Relaxed structures from a DFT study of W on Y's site in YOF (R-3m)

They can include metastable forms and reference structures, such as a clean host or a free molecule. Learned potentials proposed many of the starting structures, and made any amorphous part.

A periodic cell (F22O22WY21, charge -4, atomic moments summing to 2.6 μB), relaxed in r2SCAN:
66
Lattice="7.5924 -6.5752 0 -7.5924 -2.1917 6.2998 -1.8981 -7.6711 -6.2998" pbc="T T T"
F 0.222 -8.985 -5.714
O -1.843 -7.695 -5.475
Y 3.969 -13.28 -4.591
Y 1.943 -9.895 -4.572
Y -1.912 -9.696 -4.602
Y -0.169 -6.62 -4.572
O 3.779 -11.031 -4.016
O 0.013 -10.947 -3.961
O 1.888 -7.663 -4.007
O 1.948 -9.885 -2.362
O 0.015 -13.148 -2.257
O 5.669 -9.789 -2.296
W -2.104 -7.566 -2.325
O -1.709 -9.68 -2.24
O -0.055 -6.812 -2.193
O -3.834 -6.57 -2.038
Y 3.847 -11.001 -1.757
Y -3.711 -10.785 -1.805
Y 0.04 -10.918 -1.732
Y -5.64 -7.733 -1.74
Y 1.88 -7.728 -1.736
Y 5.713 -7.641 -1.698
Y -0.115 -4.545 -1.725
F -5.517 -12.046 -0.754
F -1.915 -11.894 -0.827
F 1.839 -5.523 -0.772
F 3.688 -8.874 -0.689
F -7.515 -8.766 -0.714
F -0.054 -2.289 -0.728
F 1.891 -11.964 -0.646
F -4.088 -8.966 -0.468
F 0.328 -8.971 -0.496
F -1.926 -5.144 -0.468
F -1.801 -13.946 0.551
F 5.444 -7.771 0.579
F 3.676 -4.352 0.62
F -5.744 -7.573 0.728
F 1.97 -7.59 0.738
F 0.096 -4.401 0.728
F -0.07 -11.093 0.763
F -3.73 -11.036 0.795
F -1.916 -7.648 0.813
F -3.861 -4.376 0.841
Y -0.041 -8.743 1.724
Y -1.911 -12.082 1.808
Y -3.812 -8.756 1.769
Y 3.777 -8.756 1.768
Y -5.728 -5.484 1.787
Y -1.881 -5.484 1.768
Y 1.925 -5.439 1.777
O 1.813 -9.854 2.303
O -1.904 -9.841 2.319
O -3.817 -6.574 2.343
O 0.038 -6.57 2.308
O 3.786 -6.531 2.322
O -1.856 -3.287 2.284
O -7.574 -6.611 2.387
O -0.022 -8.743 4
O -1.856 -5.476 3.99
O -3.871 -2.257 3.972
O -3.789 -8.776 4.056
O -5.695 -5.468 4.052
Y 0.018 -6.562 4.584
Y -3.788 -6.533 4.582
Y -5.757 -3.291 4.609
F -1.929 -7.599 5.595

A periodic cell (F22O22WY21, charge +2, atomic moments summing to 1 μB), relaxed in r2SCAN:
66
Lattice="7.5924 -6.5752 0 -7.5924 -2.1917 6.2998 -1.8981 -7.6711 -6.2998" pbc="T T T"
F -0.033 -8.76 -5.582
Y 3.769 -13.115 -4.627
Y -1.889 -9.849 -4.59
Y 1.874 -9.848 -4.519
O 3.79 -11.017 -3.963
O 1.969 -14.163 -3.917
O -0.042 -10.907 -3.889
O -1.907 -7.62 -3.934
O 1.801 -7.603 -3.915
O 5.696 -9.758 -2.352
O -0.005 -13.158 -2.254
O 1.968 -9.853 -2.292
O -5.715 -9.847 -2.29
O -1.901 -9.537 -2.198
O -3.539 -6.694 -2.166
O -0.317 -6.764 -2.04
W -1.902 -7.643 -1.92
Y 5.708 -7.603 -1.762
Y 0.086 -10.957 -1.663
Y -3.853 -10.944 -1.672
Y 3.859 -10.893 -1.698
Y -5.702 -7.692 -1.683
Y 1.954 -7.706 -1.655
Y -0.021 -4.285 -1.674
F 1.992 -12.063 -0.763
F -1.918 -11.907 -0.751
F 1.781 -5.513 -0.81
F -5.703 -12.01 -0.66
F 3.815 -8.758 -0.662
F -0.011 -2.178 -0.678
F 0.262 -8.937 -0.551
F -7.57 -8.764 -0.645
F -3.857 -8.796 -0.646
F -1.882 -5.139 -0.59
F -1.808 -7.582 0.186
F -1.884 -14.193 0.653
F 0.028 -11.132 0.735
F -5.725 -7.634 0.703
F 5.725 -7.633 0.701
F 3.705 -4.365 0.682
F 0.096 -4.314 0.743
F -3.843 -10.979 0.78
F 1.997 -7.566 0.752
F -3.832 -4.33 0.767
Y -1.898 -12.034 1.74
Y -3.845 -8.769 1.749
Y -7.588 -8.74 1.654
Y 0.028 -8.733 1.729
Y -1.901 -5.419 1.732
Y 3.816 -8.729 1.766
Y -5.676 -5.473 1.771
Y 1.897 -5.447 1.794
O -1.888 -9.766 2.216
O 1.887 -9.83 2.293
O -3.746 -6.598 2.26
O -0.043 -6.552 2.267
O -7.596 -6.68 2.412
O -1.833 -3.235 2.366
O -3.793 -8.769 4.025
O 0 -8.717 4.032
O -5.687 -5.443 4.007
O -1.93 -5.446 4.029
Y -3.813 -6.564 4.557
Y -0.032 -6.537 4.553
Y -5.711 -3.259 4.559
F -1.926 -7.623 5.648

A periodic cell (F22O22WY21, charge +2, atomic moments summing to 1 μB), relaxed in r2SCAN:
66
Lattice="7.5924 -6.5752 0 -7.5924 -2.1917 6.2998 -1.8981 -7.6711 -6.2998" pbc="T T T"
F -0.053 -8.789 -5.602
Y 3.754 -13.142 -4.642
Y -1.897 -9.9 -4.606
Y 1.861 -9.884 -4.541
O 3.775 -11.032 -3.996
O 1.959 -14.203 -3.938
O -0.045 -10.946 -3.916
O -1.94 -7.679 -3.933
O 1.781 -7.637 -3.925
O 5.687 -9.796 -2.372
O -0.013 -13.19 -2.269
O -5.716 -9.873 -2.285
O 1.951 -9.889 -2.315
O -1.886 -9.604 -2.218
O -3.558 -6.695 -2.203
O -0.365 -6.823 -2.035
W -1.95 -7.708 -1.921
Y 5.692 -7.642 -1.774
Y -3.857 -10.984 -1.697
Y 0.068 -10.988 -1.683
Y 3.843 -10.926 -1.721
Y -5.708 -7.711 -1.706
Y 1.933 -7.749 -1.663
Y -0.036 -4.329 -1.691
F 1.978 -12.097 -0.77
F -1.934 -11.957 -0.754
F 1.763 -5.554 -0.838
F -5.713 -12.049 -0.673
F -7.587 -8.79 -0.658
F -3.759 -8.762 -0.73
F 3.799 -8.799 -0.674
F -0.025 -2.222 -0.691
F 0.262 -8.986 -0.555
F -1.903 -5.156 -0.598
F -1.782 -7.6 0.21
F -1.902 -14.241 0.649
F 0.015 -11.173 0.725
F -3.863 -10.974 0.743
F -5.716 -7.696 0.675
F 5.713 -7.667 0.678
F 1.989 -7.596 0.736
F 0.086 -4.362 0.725
F 3.689 -4.409 0.66
F -3.849 -4.371 0.762
Y -7.615 -8.783 1.646
Y -1.907 -12.067 1.72
Y -3.852 -8.799 1.742
Y 0.013 -8.762 1.709
Y -1.91 -5.462 1.713
Y 3.801 -8.768 1.756
Y -5.688 -5.506 1.756
Y 1.884 -5.485 1.778
O -1.9 -9.803 2.204
O -3.762 -6.635 2.25
O 1.875 -9.859 2.284
O -0.048 -6.589 2.265
O -1.847 -3.269 2.344
O -7.604 -6.727 2.395
O -3.81 -8.809 4.006
O -0.012 -8.757 4.022
O -5.702 -5.476 3.993
O -1.943 -5.478 4.013
Y -3.825 -6.597 4.542
Y -0.044 -6.571 4.539
Y -5.717 -3.295 4.543
F -1.939 -7.655 5.63

A periodic cell (F22O22WY21, charge +1, atomic moments summing to 1.9 μB), relaxed in r2SCAN:
66
Lattice="7.5924 -6.5752 0 -7.5924 -2.1917 6.2998 -1.8981 -7.6711 -6.2998" pbc="T T T"
F -0.036 -8.787 -5.613
Y 3.781 -13.155 -4.607
Y -1.895 -9.868 -4.59
Y 1.879 -9.876 -4.558
O 1.947 -14.208 -3.954
O 3.782 -11.015 -4.002
O -1.934 -7.677 -3.99
O 1.838 -7.647 -3.978
O -0.033 -10.944 -3.949
O -0.012 -13.173 -2.281
O -5.722 -9.877 -2.306
O 1.935 -9.878 -2.32
O 5.688 -9.817 -2.349
O -1.854 -9.654 -2.217
O -0.253 -6.757 -2.205
O -3.609 -6.651 -2.215
W -1.954 -7.7 -1.873
Y 5.687 -7.65 -1.77
Y -3.834 -10.969 -1.719
Y 0.043 -10.958 -1.7
Y 3.833 -10.937 -1.727
Y -5.7 -7.706 -1.709
Y 1.893 -7.717 -1.709
Y -0.038 -4.376 -1.71
F 1.955 -12.077 -0.759
F -1.928 -11.982 -0.756
F 1.805 -5.532 -0.795
F -5.696 -12.044 -0.688
F -7.583 -8.787 -0.666
F -3.827 -8.799 -0.737
F 3.787 -8.786 -0.693
F -0.022 -2.222 -0.693
F 0.213 -8.913 -0.587
F -1.894 -5.275 -0.645
F -1.865 -7.65 0.326
F -1.896 -14.23 0.652
F 0.004 -11.111 0.705
F -3.827 -10.975 0.722
F -5.708 -7.67 0.678
F 5.691 -7.676 0.671
F 1.975 -7.607 0.728
F -3.824 -4.364 0.735
F 0.057 -4.37 0.716
F 3.713 -4.395 0.664
Y -1.899 -12.064 1.722
Y -7.62 -8.789 1.703
Y -3.823 -8.78 1.713
Y 0.005 -8.765 1.697
Y 3.794 -8.761 1.744
Y -5.694 -5.5 1.746
Y -1.901 -5.465 1.705
Y 1.888 -5.479 1.765
O -1.896 -9.821 2.228
O 1.873 -9.864 2.274
O -3.765 -6.611 2.252
O -0.039 -6.594 2.262
O -1.853 -3.273 2.327
O -7.597 -6.668 2.356
O -3.808 -8.79 3.992
O -0.013 -8.76 4.011
O -5.696 -5.484 3.993
O -1.923 -5.481 3.999
Y -3.808 -6.592 4.538
Y -0.026 -6.574 4.544
Y -5.717 -3.294 4.544
F -1.927 -7.662 5.632

A periodic cell (F22O22WY21, atomic moments summing to 1 μB), relaxed in r2SCAN:
66
Lattice="7.5924 -6.5752 0 -7.5924 -2.1917 6.2998 -1.8981 -7.6711 -6.2998" pbc="T T T"
F 0.069 -8.82 -5.684
Y -1.887 -9.891 -4.656
Y 3.835 -13.129 -4.607
Y 1.915 -9.85 -4.604
O -1.873 -7.735 -4.264
O -0.038 -10.953 -4.003
O 3.792 -11 -4.008
O 1.909 -7.642 -4.042
O 1.937 -9.865 -2.378
O -1.878 -9.435 -2.377
O 0.036 -13.131 -2.287
O 5.707 -9.859 -2.283
O -0.014 -6.708 -2.275
W -1.88 -7.385 -2.177
O -3.745 -6.702 -2.235
Y 3.822 -10.968 -1.769
Y -3.794 -10.887 -1.758
Y 0.027 -10.879 -1.753
Y 5.717 -7.654 -1.758
Y 0.014 -4.392 -1.761
Y -5.699 -7.698 -1.729
Y 1.947 -7.706 -1.744
F -1.897 -11.88 -0.881
F -1.871 -5.632 -0.832
F -5.627 -12.013 -0.75
F 1.945 -11.99 -0.741
F -7.582 -8.784 -0.695
F 3.771 -8.814 -0.727
F 1.877 -5.48 -0.748
F 0.016 -2.197 -0.728
F -4.003 -8.909 -0.59
F 0.251 -8.894 -0.594
F -1.85 -14.121 0.599
F 5.658 -7.72 0.621
F -3.684 -4.403 0.645
F -0.039 -4.412 0.62
F 3.777 -4.356 0.645
F -3.742 -11.052 0.715
F -0.024 -11.081 0.67
F -5.737 -7.598 0.659
F 1.992 -7.603 0.69
F -1.875 -7.684 0.751
Y -3.755 -8.764 1.699
Y 0 -8.756 1.688
Y 3.816 -8.756 1.701
Y -7.577 -8.743 1.685
Y -5.682 -5.48 1.711
Y -1.878 -5.514 1.727
Y 1.937 -5.476 1.735
Y -1.878 -12.075 1.761
O 1.909 -9.869 2.218
O -1.871 -9.885 2.282
O -7.551 -6.598 2.327
O -3.799 -6.574 2.275
O 0.049 -6.56 2.271
O 3.854 -6.537 2.285
O -1.841 -3.279 2.315
O -3.819 -2.185 3.931
O -3.761 -8.765 4.007
O 0.016 -8.748 3.985
O -5.68 -5.466 3.995
O -1.884 -5.488 3.974
Y -3.781 -6.564 4.537
Y 0.023 -6.546 4.525
Y -5.686 -3.283 4.515
F -1.866 -7.654 5.63

A periodic cell (F22O22WY21, atomic moments summing to 1 μB), relaxed in r2SCAN:
66
Lattice="7.5924 -6.5752 0 -7.5924 -2.1917 6.2998 -1.8981 -7.6711 -6.2998" pbc="T T T"
F 0.022 -8.802 -5.652
Y 3.82 -13.177 -4.575
Y -1.9 -9.851 -4.567
Y 1.905 -9.866 -4.583
O -1.841 -7.637 -4.134
O 1.942 -14.196 -3.973
O 3.801 -10.99 -4.043
O 0.01 -10.934 -3.974
O 1.883 -7.638 -4.006
O 5.701 -9.817 -2.371
O 0.014 -13.163 -2.293
O -5.71 -9.875 -2.307
O 1.95 -9.857 -2.345
O -0.286 -6.766 -2.302
O -1.778 -9.759 -2.215
O -3.632 -6.528 -2.209
W -2.073 -7.782 -2.016
Y -3.795 -10.951 -1.759
Y 5.694 -7.651 -1.763
Y 0.073 -10.956 -1.717
Y 3.842 -10.906 -1.734
Y -5.658 -7.683 -1.749
Y 1.861 -7.693 -1.746
Y -0.043 -4.406 -1.735
F -3.768 -8.764 -0.783
F 1.8 -5.533 -0.817
F 1.947 -12.051 -0.737
F -5.658 -12.047 -0.708
F -1.909 -12.003 -0.744
F -7.561 -8.767 -0.698
F 3.789 -8.761 -0.7
F -0.03 -2.214 -0.696
F 0.257 -8.903 -0.575
F -1.877 -5.181 -0.595
F -1.901 -7.657 0.514
F -1.863 -14.2 0.636
F -5.654 -7.66 0.645
F 3.723 -4.399 0.638
F 0.009 -11.08 0.7
F -3.797 -10.938 0.679
F 5.679 -7.684 0.667
F 1.989 -7.591 0.714
F -3.841 -4.351 0.721
F 0.101 -4.36 0.709
Y -1.889 -12.056 1.704
Y -7.569 -8.764 1.677
Y -3.774 -8.751 1.705
Y 3.81 -8.75 1.742
Y 0.001 -8.745 1.69
Y -5.687 -5.473 1.744
Y -1.885 -5.488 1.69
Y 1.907 -5.462 1.751
O -1.883 -9.828 2.242
O 1.88 -9.845 2.274
O -7.568 -6.635 2.33
O -3.777 -6.575 2.271
O -0.006 -6.577 2.268
O -1.857 -3.294 2.298
O -3.79 -8.768 3.985
O -0.007 -8.751 4.015
O -5.695 -5.473 4.002
O -1.898 -5.484 3.997
Y -3.796 -6.575 4.544
Y -0.002 -6.563 4.548
Y -5.711 -3.29 4.548
F -1.905 -7.657 5.637

A periodic cell (F22O22WY21, charge -4, atomic moments summing to 0.9 μB), relaxed in r2SCAN:
66
Lattice="7.5924 -6.5752 0 -7.5924 -2.1917 6.2998 -1.8981 -7.6711 -6.2998" pbc="T T T"
F 0.136 -8.954 -5.777
Y 3.86 -13.219 -4.584
Y -1.9 -9.908 -4.609
Y 1.92 -9.871 -4.639
O -1.723 -7.781 -4.566
O 3.723 -10.98 -4.077
O 0.045 -10.987 -4.028
W -2.284 -7.489 -2.534
O 1.936 -9.863 -2.401
O -1.72 -9.775 -2.367
O 0.005 -13.166 -2.3
O 5.691 -9.787 -2.342
O 0.024 -6.775 -2.343
O -3.906 -6.541 -1.933
Y 3.861 -10.986 -1.8
Y 0.04 -10.921 -1.773
Y -3.703 -10.76 -1.845
Y -5.647 -7.776 -1.792
Y 1.878 -7.728 -1.775
Y 5.703 -7.661 -1.759
Y -0.144 -4.583 -1.804
F -5.548 -12.052 -0.778
F -1.913 -11.963 -0.827
F 1.831 -5.525 -0.79
F 1.846 -11.918 -0.656
F -7.575 -8.826 -0.705
F 3.763 -8.835 -0.715
F -0.043 -2.219 -0.73
F 0.278 -8.943 -0.566
F -4.085 -8.966 -0.502
F -1.906 -5.181 -0.508
F -1.828 -14.111 0.542
F 5.594 -7.728 0.564
F 3.692 -4.376 0.566
F -0.095 -11.052 0.72
F -3.712 -11.037 0.719
F -1.914 -7.676 0.75
F -5.754 -7.573 0.66
F 1.967 -7.622 0.666
F 0.089 -4.401 0.669
F -3.848 -4.371 0.763
Y -1.922 -12.136 1.75
Y -3.771 -8.769 1.715
Y -0.034 -8.769 1.67
Y -7.589 -8.718 1.722
Y 3.832 -8.739 1.722
Y -5.706 -5.458 1.714
Y -1.909 -5.531 1.718
Y 1.911 -5.473 1.715
O -5.659 -9.858 2.212
O 1.838 -9.85 2.238
O -1.882 -3.356 2.228
O -1.899 -9.86 2.281
O -7.548 -6.555 2.3
O -3.824 -6.588 2.285
O 0.026 -6.59 2.252
O 3.73 -6.539 2.251
O -3.88 -2.283 3.931
O -3.786 -8.771 4.013
O -0.006 -8.758 3.982
O -5.689 -5.487 3.997
O -1.872 -5.506 3.954
Y 0.01 -6.551 4.523
Y -3.794 -6.549 4.541
Y -5.73 -3.332 4.529
F -1.864 -7.657 5.575

A periodic cell (F22O22WY21, charge -4, atomic moments summing to 0.9 μB), relaxed in r2SCAN:
66
Lattice="7.5924 -6.5752 0 -7.5924 -2.1917 6.2998 -1.8981 -7.6711 -6.2998" pbc="T T T"
F 0.107 -8.983 -5.739
Y 3.841 -13.204 -4.562
Y -1.932 -9.944 -4.588
Y 1.895 -9.873 -4.571
O -1.754 -7.838 -4.477
Y -0.064 -6.52 -4.445
O 0.014 -10.988 -3.973
O 3.72 -10.972 -3.99
O 1.896 -7.688 -4.035
W -2.481 -7.693 -2.479
O 1.901 -9.868 -2.331
O -1.802 -9.798 -2.335
O 5.665 -9.787 -2.301
O 0.217 -6.529 -2.269
O -0.025 -13.163 -2.243
Y -3.77 -10.805 -1.809
O -3.938 -6.537 -1.802
Y 3.838 -10.987 -1.73
Y -0.001 -10.915 -1.723
Y -5.686 -7.773 -1.735
Y 1.88 -7.711 -1.71
Y 5.668 -7.654 -1.729
Y -0.094 -4.467 -1.73
F -5.589 -12.05 -0.759
F -1.949 -11.975 -0.771
F 3.747 -8.825 -0.669
F -0.071 -2.206 -0.69
F 1.778 -11.919 -0.593
F 0.196 -8.889 -0.564
F -7.621 -8.831 -0.648
F 1.937 -5.464 -0.625
F -4.079 -8.972 -0.461
F -1.895 -5.175 -0.504
F -1.881 -14.135 0.614
F 5.569 -7.728 0.597
F -3.766 -11.053 0.75
F -0.137 -11.001 0.744
F -5.795 -7.599 0.726
F 1.927 -7.645 0.716
F 0.07 -4.4 0.706
F 3.756 -4.333 0.655
F -1.952 -7.68 0.818
F -3.88 -4.382 0.771
Y -0.062 -8.766 1.703
Y -5.744 -5.458 1.746
Y -1.942 -5.543 1.734
Y -1.958 -12.103 1.784
Y -3.825 -8.766 1.762
Y 3.808 -8.73 1.764
Y 1.896 -5.471 1.761
O -1.945 -9.855 2.316
O 1.817 -9.856 2.277
O -3.864 -6.577 2.332
O 0.005 -6.583 2.293
O -7.607 -6.509 2.329
O 3.702 -6.532 2.293
O -1.935 -3.375 2.252
O -0.035 -8.76 4.012
O -1.897 -5.511 3.987
O -3.917 -2.275 3.974
O -3.813 -8.764 4.052
O -5.722 -5.481 4.051
Y -0.012 -6.554 4.567
Y -3.817 -6.549 4.594
Y -5.756 -3.312 4.575
F -1.886 -7.668 5.601

A periodic cell (F22O22WY21, charge -5, atomic moments summing to 1.6 μB), relaxed in r2SCAN:
66
Lattice="7.5924 -6.5752 0 -7.5924 -2.1917 6.2998 -1.8981 -7.6711 -6.2998" pbc="T T T"
F 0.088 -8.833 -5.738
Y -1.822 -9.878 -4.612
Y 1.934 -9.839 -4.594
Y 3.871 -13.122 -4.462
O -1.929 -7.748 -4.343
O 0.059 -11.008 -4.07
O 3.834 -10.939 -4.045
O 2.014 -9.888 -2.398
O 0.029 -13.139 -2.319
O -1.956 -9.757 -2.347
O 5.72 -9.805 -2.344
W -1.143 -7.652 -2.338
O -4.014 -6.482 -2.287
Y 3.841 -10.972 -1.768
Y -3.762 -10.886 -1.771
Y 0.04 -10.805 -1.838
Y 1.762 -7.643 -1.837
Y -0.064 -4.645 -1.796
Y -5.68 -7.662 -1.738
Y 5.682 -7.672 -1.739
O -0.142 -6.723 -0.993
F -1.823 -11.971 -0.824
F -7.6 -8.775 -0.765
F -5.657 -12.061 -0.75
F 1.8 -11.933 -0.652
F 3.785 -8.791 -0.709
F -0.021 -2.14 -0.679
F -3.986 -8.884 -0.601
F 2.045 -5.386 -0.617
F -2.014 -5.029 -0.478
F 0.452 -9.13 -0.436
F -1.883 -14.157 0.592
F -3.691 -11.086 0.593
F 5.605 -7.693 0.627
F -5.674 -7.553 0.637
F 1.981 -7.61 0.733
F 0.087 -4.373 0.714
F 3.893 -4.37 0.694
F -0.078 -11.025 0.803
F -1.918 -7.65 0.846
F -3.936 -4.335 0.766
Y -1.87 -12.069 1.749
Y -7.52 -8.772 1.692
Y 3.784 -8.766 1.694
Y -3.773 -8.701 1.722
Y -0.039 -8.727 1.699
Y -1.863 -5.481 1.701
Y 1.946 -5.499 1.714
Y -5.747 -5.471 1.763
O -5.528 -9.896 2.099
O -7.59 -6.545 2.227
O -1.912 -9.847 2.279
O 1.841 -9.818 2.297
O 3.827 -6.595 2.279
O -3.783 -6.5 2.295
O 0.035 -6.547 2.313
O -1.889 -3.28 2.251
O -3.813 -2.215 3.949
O -3.735 -8.744 4.001
O -0.026 -8.737 3.997
O -1.867 -5.46 3.999
O -5.712 -5.434 4.017
Y -3.828 -6.576 4.536
Y -5.726 -3.292 4.533
Y 0.016 -6.531 4.555
F -1.87 -7.647 5.608

A periodic cell (F44O44WY43, charge +3), relaxed in r2SCAN:
132
Lattice="-1.8981 -1.0959 12.5995 -11.3886 2.1917 -6.2998 3.7962 -10.9587 -6.2998" pbc="T T T"
O -7.591 -8.769 -10.228
O -7.592 -4.319 -8.636
O -6.018 -7.866 -8.444
W -7.59 -8.766 -8.306
Y -3.697 -8.853 -7.987
Y -5.723 -5.375 -7.989
F -3.935 -6.669 -7.143
F -1.877 -9.886 -6.995
F -7.59 -6.343 -6.956
F -9.473 -3.248 -7.007
F -7.575 -8.767 -6.281
F -1.954 -5.541 -5.681
F 0.02 -8.792 -5.64
F -3.711 -8.737 -5.602
F -9.538 -5.417 -5.608
F -5.625 -5.445 -5.613
F -7.645 -2.137 -5.575
F -9.536 1.13 -5.614
Y 1.858 -9.826 -4.718
Y -3.79 -6.583 -4.584
Y -0.002 -6.582 -4.575
Y -7.57 -6.514 -4.613
Y -5.673 -3.279 -4.557
Y -7.586 -0.005 -4.561
Y -1.876 -9.863 -4.544
Y -9.481 -3.278 -4.535
O -5.737 -7.704 -4.107
O 1.904 -7.754 -3.963
O -1.859 -7.676 -4.003
O -7.581 -4.371 -4.019
O -3.777 -4.392 -4.004
O -5.678 -1.097 -4.019
O -9.579 -1.044 -3.925
O -5.68 -9.857 -2.33
O -1.9 -9.884 -2.281
O -7.562 -6.567 -2.322
O -3.795 -6.602 -2.341
O 0.024 -6.558 -2.291
O -9.443 -3.292 -2.263
O -5.67 -3.296 -2.288
O -1.884 -3.286 -2.312
O -7.524 -0.046 -2.325
O -3.768 0.002 -2.308
O 2.233 -10.04 -2.144
O -11.373 0.38 -2.137
Y -9.453 -7.668 -1.813
Y -5.676 -7.673 -1.795
Y -0.006 -4.376 -1.784
Y -1.889 -1.104 -1.784
Y -1.884 -7.673 -1.749
Y 1.928 -7.551 -1.694
Y -7.556 -4.405 -1.727
Y -3.775 -4.398 -1.743
Y -9.367 -1.132 -1.675
Y -5.63 -1.122 -1.737
F 0.147 -8.839 -0.829
F -7.577 -8.768 -0.717
F -3.788 -8.756 -0.686
F -9.484 -5.524 -0.689
F -5.647 -5.486 -0.674
F -1.902 -5.487 -0.698
F -7.539 -2.19 -0.655
F -3.748 -2.193 -0.678
F 0.014 -2.19 -0.696
F -9.265 0.98 -0.652
F -0.035 -10.923 0.69
F -9.47 -7.737 0.678
F -5.712 -7.686 0.656
F -1.82 -7.693 0.65
F -7.591 -4.449 0.707
F -3.738 -4.354 0.739
F 0.008 -4.371 0.663
F -9.485 -1.151 0.688
F -5.606 -1.073 0.729
F -1.842 -1.067 0.688
Y -7.525 -8.737 1.584
Y 0.007 -2.259 1.588
Y -3.784 -8.773 1.726
Y 0.023 -8.765 1.704
Y -9.479 -5.474 1.725
Y -5.676 -5.481 1.737
Y -1.884 -5.492 1.743
Y -11.388 -2.186 1.696
Y -7.58 -2.199 1.739
Y -3.788 -2.195 1.741
Y -9.431 1.076 1.684
O 1.982 -9.889 2.188
O -11.378 0.078 2.186
O -1.899 -9.851 2.27
O -3.788 -6.597 2.269
O 0.007 -6.55 2.306
O -9.488 -3.285 2.272
O -5.696 -3.302 2.272
O -7.571 0 2.271
O -5.772 -9.815 2.363
O -7.585 -6.677 2.358
O -1.799 -3.245 2.367
O -3.687 0.054 2.372
O 0.046 -8.779 3.947
O -11.407 -2.146 3.936
O -3.775 -8.796 4.008
O -5.706 -5.473 4.014
O -1.925 -5.498 4.015
O -7.6 -2.176 4.006
O -3.849 -2.223 3.977
Y -1.867 -9.86 4.521
Y -3.806 -6.608 4.549
Y -9.509 -3.229 4.54
Y -11.381 0.028 4.481
Y 0.016 -6.585 4.553
Y -5.729 -3.296 4.558
Y -1.998 -3.334 4.612
Y -3.866 -0.071 4.616
Y -7.61 0.012 4.561
F 0.007 -4.249 5.468
F 0.02 -10.948 5.599
F -1.858 -7.695 5.601
F -7.647 -4.37 5.608
F -3.801 -4.39 5.599
F -2.078 -1.208 5.629
F -9.533 -1.068 5.606
F -5.702 -1.094 5.618
F 0.024 -6.559 6.965
F -5.704 -3.306 6.96
F -1.889 -3.348 6.98
F -7.649 0.015 7.006
Y -3.806 -4.401 8.016
Y -5.701 -1.097 8.024
Y -1.935 -1.118 7.978
O -3.798 -2.202 8.549
O -1.909 -5.511 8.55
O -1.901 -1.096 10.268

A periodic cell (F44O44WY43, charge +1, atomic moments summing to 1.9 μB), relaxed in r2SCAN:
132
Lattice="-1.8981 -1.0959 12.5995 -11.3886 2.1917 -6.2998 3.7962 -10.9587 -6.2998" pbc="T T T"
O -7.587 -8.775 -10.246
O -7.588 -4.368 -8.604
O -5.896 -7.791 -8.523
W -7.59 -8.771 -8.143
Y -3.786 -8.805 -8.003
Y -5.718 -5.472 -8.007
F -3.87 -6.633 -7.065
F -1.908 -9.876 -6.987
F -7.59 -6.498 -6.976
F -9.465 -3.285 -6.991
F -7.581 -8.775 -5.887
F -3.765 -8.758 -5.597
F 0.006 -8.788 -5.613
F -9.518 -5.461 -5.61
F -5.659 -5.476 -5.605
F -1.936 -5.513 -5.645
F -7.618 -2.162 -5.576
F -9.497 1.106 -5.594
Y -5.681 -9.868 -4.595
Y 1.914 -9.868 -4.585
Y -7.578 -6.573 -4.594
Y -3.795 -6.585 -4.561
Y 0.004 -6.587 -4.555
Y -5.686 -3.29 -4.554
Y -1.883 -9.864 -4.546
Y -9.485 -3.287 -4.542
Y -7.592 -0.002 -4.55
O -5.717 -7.691 -4.036
O -1.88 -7.673 -3.996
O 1.898 -7.717 -3.977
O -7.588 -4.394 -4.014
O -3.784 -4.387 -3.995
O -9.539 -1.076 -3.955
O -5.684 -1.097 -4.004
O -5.686 -9.863 -2.296
O -1.891 -9.877 -2.28
O -7.575 -6.578 -2.289
O -3.798 -6.593 -2.306
O 0.021 -6.573 -2.276
O -9.463 -3.284 -2.27
O -5.69 -3.293 -2.282
O -1.882 -3.284 -2.289
O -7.568 -0.022 -2.298
O -3.776 -0.002 -2.286
O 2.111 -9.971 -2.227
O -11.379 0.226 -2.211
Y -9.468 -7.677 -1.752
Y -5.69 -7.68 -1.741
Y -1.888 -7.676 -1.73
Y 1.93 -7.652 -1.709
Y -7.579 -4.398 -1.728
Y -3.783 -4.391 -1.728
Y 0.003 -4.385 -1.738
Y -9.456 -1.083 -1.703
Y -5.667 -1.107 -1.729
Y -1.882 -1.097 -1.746
F 0.078 -8.812 -0.766
F -7.593 -8.779 -0.673
F -3.784 -8.762 -0.67
F -9.49 -5.504 -0.678
F -5.66 -5.478 -0.663
F -1.905 -5.486 -0.683
F -7.577 -2.179 -0.655
F -3.776 -2.199 -0.679
F 0.014 -2.183 -0.662
F -9.407 1.058 -0.682
F -0.001 -10.938 0.701
F -9.474 -7.698 0.705
F -5.705 -7.685 0.689
F -1.84 -7.688 0.678
F -7.593 -4.425 0.706
F -3.757 -4.363 0.733
F 0.01 -4.386 0.683
F -9.499 -1.106 0.7
F -5.639 -1.085 0.722
F -1.877 -1.088 0.701
Y -7.591 -8.776 1.718
Y -3.794 -8.773 1.748
Y 0.014 -8.771 1.736
Y -9.48 -5.486 1.743
Y -5.685 -5.491 1.75
Y -11.386 -2.187 1.733
Y -7.585 -2.194 1.745
Y -3.782 -2.193 1.75
Y 0.008 -2.187 1.716
Y -1.88 -5.479 1.753
O -1.899 -9.862 2.294
O 1.944 -9.877 2.263
O -5.73 -9.835 2.346
O -7.578 -6.631 2.34
O -3.783 -6.587 2.289
O 0.009 -6.569 2.314
O -9.484 -3.289 2.295
O -5.691 -3.296 2.291
O -1.835 -3.269 2.342
O -11.382 0.035 2.269
O -7.586 -0.001 2.287
O -3.739 0.03 2.346
O -3.789 -8.781 4.027
O 0.023 -8.78 3.991
O -5.697 -5.485 4.029
O -1.904 -5.479 4.025
O -11.396 -2.176 3.987
O -7.587 -2.188 4.021
O -3.809 -2.207 4.005
Y -11.382 0.013 4.546
Y -1.885 -9.866 4.565
Y -3.792 -6.588 4.57
Y 0.012 -6.579 4.57
Y -9.494 -3.27 4.564
Y -5.702 -3.297 4.573
Y -1.916 -3.278 4.595
Y -7.594 0.006 4.568
Y -3.788 -0.029 4.592
F 0.011 -4.324 5.542
F 0.023 -10.959 5.634
F -1.868 -7.681 5.623
F -7.627 -4.396 5.619
F -3.777 -4.373 5.619
F -9.507 -1.093 5.615
F -5.676 -1.088 5.627
F -1.954 -1.125 5.607
F 0.021 -6.563 6.993
F -5.703 -3.302 6.977
F -1.872 -3.302 6.984
F -7.626 0.003 7.006
Y -3.795 -4.388 8.035
Y -5.689 -1.096 8.037
Y -1.89 -1.096 8
O -1.903 -5.495 8.579
O -3.785 -2.194 8.574
O -1.893 -1.096 10.297
